Computed properties of Ir6Rh6TiAl3 (Fmm2)

Ir6Rh6TiAl3 was modelled from Pt3Cu3Al2 (Pmmm) by replacing Cu by Rh, then replacing Pt by Ir, then replacing 25% of the Al by Ti in an ordered pattern.

How was it computed?
Our DFT code relaxed the cell in r2SCAN, with our DFT code's soft PAW datasets, plane waves to 500 eV, Gaussian smearing of 0.1 eV. A copy was also relaxed with the hybrid HSE06 (our DFT code).

Computing times, on virtual CPUs of a shared AMD EPYC server
Method | k-points | One run
r2SCAN (our DFT code) | 6×6×6 | 3.4 min on 1 CPU
r2SCAN (GPAW) | 6×6×6 | not given
HSE06 (our DFT code) | 6×6×6 | 1.9 min on 12 CPUs
One run is the wall time to compute the 16-atom cell from scratch, at fixed geometry with those k-points, plus any analysis of its bands, orbitals and charges, which differs between methods.

HSE06 tends to make a metal's bands too wide and its moments too large, so a GGA is often nearer to measurement. The density of states is a broadened average over interpolated bands, and can be 20% or more from the value at the Fermi level itself.

Where are the atoms?
The crystal is orthorhombic (Fmm2). Its primitive cell in POSCAR format:
Ir6Rh6TiAl3
1.0
-3.8136 3.8187 0
3.8136 3.8187 0
0 -3.8187 -7.6501
Ti Al Rh Ir
1 3 6 6
Direct
0.6255 0.1255 0.7509
0.1244 0.6244 0.7488
0.3798 0.8798 0.2597
0.8709 0.3709 0.2418
0.7518 0.2518 0.5
0.2482 0.7482 0.5
0.1247 0.1247 0.7495
0.6247 0.6247 0.7495
0.8752 0.8752 0.2505
0.3752 0.3752 0.2505
0.0018 0.9978 0.9997
0.4978 0.5018 0.9997
0.7521 0.7477 0.4998
0.2477 0.2521 0.4998
0.0021 0.5021 0
0.4979 0.9979 0

What is known of its stability?
At 0 K, PBEsol in our DFT code finds no imaginary vibration at the zone centre. Its r2SCAN energy of mixing from Ir3Rh3Al2 and Ir3Rh3Ti2 in the Pmmm structure is −10 meV/atom.

What does the calculation predict?
Property | Method and value
Formation energy (eV/atom) | r2SCAN gives −0.512, HSE06 gives −0.606
Volume per atom (Å³) | r2SCAN gives 13.93, HSE06 gives 13.76
Density of states within 0.4 eV of E_F (states/eV per atom) | r2SCAN gives 0.83, HSE06 gives 0.58

It has no band gap in r2SCAN, and the states at the Fermi level are mainly Ir d and Rh d. It has none in HSE06 either.